Computed properties of BaSrMg2Si2 (P4mm)

The starting structure is a calculated one from the Open Quantum Materials Database.

We optimised the atoms and lattice with plane-wave r2SCAN in VASP, keeping the symmetry. We then ran MN15-L (VASP) on the result. For comparison we relaxed it with PBEsol (VASP) and the machine-learned potential PET-OMAD-S.

Computing times, on virtual CPUs of a shared Intel Xeon server
Method | k-points | One run
r2SCAN (VASP) | 9×9×5 | 4 min on 2 CPUs
PBEsol (VASP) | 9×9×5 | 1.7 min on 1 CPU
MN15-L (VASP) | 9×9×5 | 30 min on 2 CPUs
r2SCAN+rVV10 (VASP) | 9×9×5 | 11 min on 1 CPU
HSE06 (VASP) | 8×8×6 | 7.5 min on 16 CPUs
PET-OMAD-S | n/a | under 1 s on 1 CPU
One run is the wall time to compute the 6-atom cell from scratch, at fixed geometry with those k-points, plus any analysis of its bands, orbitals and charges, which differs between methods. HSE06 (VASP) takes its exact exchange from every second k-point along each axis.

Optical values are for the mean permittivity over polarisations, from direct transitions, broadened by 0.1 eV or more, and lack excitons, local fields and phonons. They have a k-mesh of their own (14×14×8), which can leave them a few per cent off. In tests on known crystals, the index and extinction at 193 nm were typically 0.1 off, and at times 0.6. MN15-L is a nonseparable meta-GGA of the Minnesota family, fitted mostly to molecules. The density of states is a broadened average over interpolated bands, and can be 20% or more from the value at the Fermi level itself.

The crystal is tetragonal (P4mm). Its primitive cell in JSON:
{"lattice_angstrom": [[4.5923, 0.0, 0.0], [0.0, 4.5923, 0.0], [0.0, 0.0, 7.72]], "species": ["Mg", "Mg", "Si", "Si", "Sr", "Ba"], "fractional": [[0.5, 0.0, 0.6561], [0.0, 0.5, 0.6561], [0.0, 0.0, 0.446], [0.5, 0.5, 0.8627], [0.5, 0.5, 0.3252], [0.0, 0.0, 0.0]]}

At 0 K, PET-OMAD-S finds no imaginary vibration in a supercell of 48 atoms.

Property | r2SCAN | PBEsol | PET-OMAD-S | MN15-L
Formation energy (eV/atom) | −0.469 | −0.426 | −0.414 | n/a
Volume per atom (Å³) | 27.14 | 26.30 | 26.32 | n/a
Reflectance at 589 nm (%) | 50.8 | 54.9 | n/a | 48.2
Refractive index at 589 nm | 4.83 | 4.37 | n/a | 3.96
Extinction coefficient at 193 nm | 1.71 | 1.78 | n/a | 1.68
Bulk modulus (GPa) | n/a | n/a | 38 | n/a
Density of states within 0.4 eV of E_F (states/eV per atom) | 0.10 | 0.17 | n/a | 0.14

It has no band gap in r2SCAN. It has none in HSE06 either.